Relaxed structures: Cu3SbS4

In Cu3SbS4, one Cu atom in 12 (site 1 of 2) was replaced by Na, Ta or Re. All runs used one cell of 32 atoms, in which the atoms and the lattice relaxed.

Na substituting for Cu (site 1 of 2) in Cu3SbS4 (I-42m), 1 in 12, relaxed in r2SCAN (VASP):
{"group": "I-4m2", "cell": {"a": 7.705, "c": 21.43}, "sites": [["Cu", "2b", 0, 0, 0.5], ["Cu", "2c", 0, 0.5, 0.25], ["Cu", "2d", 0, 0.5, 0.75], ["Cu", "16j", 0.2401, 0.2469, 0.3731], ["Na", "2a", 0, 0, 0], ["S", "8i", 0, 0.2389, 0.4354], ["S", "8i", 0, 0.2544, 0.6872], ["S", "8i", 0, 0.2635, 0.9252], ["S", "8i", 0, 0.2643, 0.1832], ["Sb", "4e", 0, 0, 0.2464], ["Sb", "4f", 0, 0.5, 0.5025]]}

Na substituting for Cu (site 1 of 2) in Cu3SbS4 (I-42m), 1 in 12, relaxed in PBEsol (VASP):
{"group": "I-4m2", "cell": {"a": 7.658, "c": 21.285}, "sites": [["Cu", "2b", 0, 0, 0.5], ["Cu", "2c", 0, 0.5, 0.25], ["Cu", "2d", 0, 0.5, 0.75], ["Cu", "16j", 0.2394, 0.246, 0.3727], ["Na", "2a", 0, 0, 0], ["S", "8i", 0, 0.2336, 0.4345], ["S", "8i", 0, 0.2577, 0.6869], ["S", "8i", 0, 0.262, 0.9233], ["S", "8i", 0, 0.2701, 0.1822], ["Sb", "4e", 0, 0, 0.2455], ["Sb", "4f", 0, 0.5, 0.5026]]}

Ta substituting for Cu (site 1 of 2) in Cu3SbS4 (I-42m), 1 in 12, relaxed in r2SCAN (VASP):
{"group": "I-4m2", "cell": {"a": 7.79, "c": 21.235}, "sites": [["Cu", "2b", 0, 0, 0.5], ["Cu", "2c", 0, 0.5, 0.25], ["Cu", "2d", 0, 0.5, 0.75], ["Cu", "16j", 0.2427, 0.2535, 0.371], ["S", "8i", 0, 0.2196, 0.9285], ["S", "8i", 0, 0.2347, 0.4312], ["S", "8i", 0, 0.2596, 0.1874], ["S", "8i", 0, 0.2707, 0.6828], ["Sb", "4e", 0, 0, 0.2545], ["Sb", "4f", 0, 0.5, 0.0028], ["Ta", "2a", 0, 0, 0]]}

Ta substituting for Cu (site 1 of 2) in Cu3SbS4 (I-42m), 1 in 12, relaxed in PBEsol (VASP):
{"group": "I-4m2", "cell": {"a": 7.718, "c": 21.083}, "sites": [["Cu", "2b", 0, 0, 0.5], ["Cu", "2c", 0, 0.5, 0.25], ["Cu", "2d", 0, 0.5, 0.75], ["Cu", "16j", 0.2435, 0.2532, 0.3716], ["S", "8i", 0, 0.2216, 0.9278], ["S", "8i", 0, 0.2307, 0.431], ["S", "8i", 0, 0.2629, 0.1864], ["S", "8i", 0, 0.2752, 0.6817], ["Sb", "4e", 0, 0, 0.2549], ["Sb", "4f", 0, 0.5, 0.0031], ["Ta", "2a", 0, 0, 0]]}

Re substituting for Cu (site 1 of 2) in Cu3SbS4 (I-42m), 1 in 12, relaxed in r2SCAN (VASP):
{"group": "I-4m2", "cell": {"a": 7.777, "c": 21.066}, "sites": [["Cu", "2b", 0, 0, 0.5], ["Cu", "2c", 0, 0.5, 0.25], ["Cu", "2d", 0, 0.5, 0.75], ["Cu", "16j", 0.2455, 0.2517, 0.1272], ["Re", "2a", 0, 0, 0], ["S", "8i", 0, 0.2147, 0.9314], ["S", "8i", 0, 0.2393, 0.4327], ["S", "8i", 0, 0.2585, 0.187], ["S", "8i", 0, 0.2756, 0.6805], ["Sb", "4e", 0, 0, 0.2561], ["Sb", "4f", 0, 0.5, 0.5005]]}

Re substituting for Cu (site 1 of 2) in Cu3SbS4 (I-42m), 1 in 12, relaxed in PBEsol (VASP):
{"group": "I-4m2", "cell": {"a": 7.713, "c": 20.94}, "sites": [["Cu", "2b", 0, 0, 0.5], ["Cu", "2c", 0, 0.5, 0.25], ["Cu", "2d", 0, 0.5, 0.75], ["Cu", "16j", 0.2457, 0.2522, 0.127], ["Re", "2a", 0, 0, 0], ["S", "8i", 0, 0.2153, 0.9307], ["S", "8i", 0, 0.235, 0.4322], ["S", "8i", 0, 0.2613, 0.1862], ["S", "8i", 0, 0.2797, 0.6795], ["Sb", "4e", 0, 0, 0.2565], ["Sb", "4f", 0, 0.5, 0.5001]]}
